Crystal record: Zr2MoHfSi4 (Pm)

Zr2MoHfSi4 was built from Zr2WTiSi4 (Pm; itself made from TiSi by substitution) by replacing Ti by Hf, then replacing W by Mo.

VASP relaxed the cell in r2SCAN, with PBE PAW potentials (Si, Zr_sv, Mo_sv, Hf_pv), a 450 eV cutoff, Gaussian smearing of 0.1 eV. A copy was also relaxed with LDA (VASP) and the machine-learned potential PET-OMat-S.

Computing times, on virtual CPUs of a shared server
Method | k-points | One run
r2SCAN (VASP) | 7×9×5 | not given
r2SCAN (GPAW) | 7×9×5 | 3.8 min on 8 CPUs
LDA (VASP) | 7×9×5 | not given
SCAN (VASP) | 7×9×5 | not given
PET-OMat-S | n/a | under 1 s on 1 CPU
One run is the wall time to compute the 8-atom cell from scratch, at fixed geometry with those k-points, plus any analysis of its bands, orbitals and charges, which differs between methods.

The density of states is a broadened average over interpolated bands, and can be 20% or more from the value at the Fermi level itself.

The crystal is monoclinic (Pm). Its primitive cell in JSON:
{"lattice_angstrom": [[5.1845, 0.0, 0.0261], [0.0, -3.7615, 0.0], [0.2038, 0.0, -6.7614]], "species": ["Si", "Si", "Si", "Si", "Hf", "Zr", "Zr", "Mo"], "fractional": [[0.8622, 0.5, 0.5555], [0.1301, 0.0, 0.4617], [0.362, 0.0, 0.9532], [0.6445, 0.5, 0.0302], [0.1288, 0.5, 0.1751], [0.369, 0.5, 0.6758], [0.624, 0.0, 0.3216], [0.8793, 0.0, 0.827]]}

At 0 K, PET-OMat-S finds it unstable, with imaginary vibration in a supercell of 64 atoms (down to 137i cm⁻¹).

Method | Formation energy (eV/atom) | Volume per atom (Å³) | Bulk modulus (GPa) | Density of states at E_F (states/eV per atom)
r2SCAN | −0.713 | 16.48 | n/a | 0.47
LDA | −0.766 | 15.98 | n/a | 0.55
PET-OMat-S | −0.705 | 16.63 | 154 | n/a

It has no band gap in r2SCAN, and the states at the Fermi level are mainly Mo d and Zr d.